Relaxed structures: TeSe

The amount of Br in TeSe was varied, by putting it in place of one Te atom (site 2 of 2) in cells of 36, 24 and 12 atoms. In each cell the atoms and the lattice relaxed.

Br substituting for Te (site 2 of 2) in TeSe (C2), 5.56% Br, relaxed in PBEsol (VASP):
36
Lattice="-6.2046 3.6778 -5.609 6.2046 3.6778 -5.609 0 -7.1859 -11.1035" pbc="T T T"
Se 1.032 0.167 -18.67
Te 3.57 -0.804 -16.859
Te -0.646 -0.757 -16.812
Se -0.807 1.323 -15.135
Te -2.671 -2.529 -14.926
Te 1.492 -2.463 -14.867
Te 5.578 -2.499 -14.902
Se -0.982 -3.501 -13.074
Se 3.124 -3.528 -13.043
Te -2.948 0.099 -13.021
Br 1.111 0.099 -13.021
Se -0.982 3.699 -12.968
Se -0.489 6.433 -11.258
Se -4.688 -0.853 -11.23
Te 1.492 2.661 -11.175
Te 1.464 -4.477 -11.126
Te -2.671 2.727 -11.116
Se -0.807 -1.125 -10.906
Se 3.818 -1.08 -10.949
Se -2.387 -2.4 -9.483
Se 1.577 4.578 -9.357
Te -4.741 0.997 -9.307
Se -2.534 4.646 -9.283
Se 1.517 -2.627 -9.203
Te -0.646 0.955 -9.23
Te 3.57 1.002 -9.182
Te -4.985 3.692 -7.469
Te -0.808 3.692 -7.469
Te 3.295 3.692 -7.469
Te -0.931 -3.579 -7.412
Se -3.08 0.048 -7.39
Se 1.032 0.031 -7.372
Se -2.534 2.738 -5.655
Se 1.577 2.806 -5.581
Te -0.627 -0.981 -5.531
Se -0.489 0.951 -3.68

Br substituting for Te (site 2 of 2) in TeSe (C2), 8.33% Br, relaxed in PBEsol (VASP):
24
Lattice="-8.3383 0 0 4.1691 -7.1715 0.01 4.1691 -0.0191 11.1419" pbc="T T T"
Te -2.669 -4.564 0.03
Se -4.939 -1.212 0.3
Te 3.606 -6.303 1.797
Se 1.704 -2.707 1.8
Te -0.608 -6.326 1.9
Se -2.553 -2.675 1.897
Te -0.771 -3.592 3.719
Te 3.446 -3.592 3.719
Se 1.127 -0.007 3.67
Se -3.043 -0.006 3.758
Se -2.553 -4.509 5.541
Te -0.608 -0.858 5.538
Se 1.704 -4.477 5.638
Te -4.732 -0.881 5.641
Se 3.399 -5.972 7.138
Te -2.669 -2.62 7.408
Se -0.486 -6.199 7.515
Te 1.483 -2.541 7.479
Se -1.026 -3.6 9.307
Se 3.143 -3.603 9.273
Te -2.985 -0.016 9.285
Br 0.695 -0.016 9.285
Te 5.652 -4.662 11.101
Se 3.683 -1.005 11.065

Br substituting for Te (site 2 of 2) in TeSe (C2), 16.7% Br, relaxed in PBEsol (VASP):
12
Lattice="-2.3088 3.6275 5.5369 -2.0631 -3.5753 5.5874 8.488 -0.2985 -0.1197" pbc="T T T"
Te -0.611 0.972 1.773
Te 3.566 0.827 1.868
Se 5.306 -0.22 3.615
Se 1.087 -0.021 3.647
Se 5.719 2.402 5.378
Te 3.678 -1.189 5.477
Te -0.588 -0.957 5.455
Se 1.081 2.376 5.789
Se -0.653 1.2 7.051
Se 3.778 0.687 7.284
Te -3.087 0.024 9.301
Br 0.931 -0.227 9.399
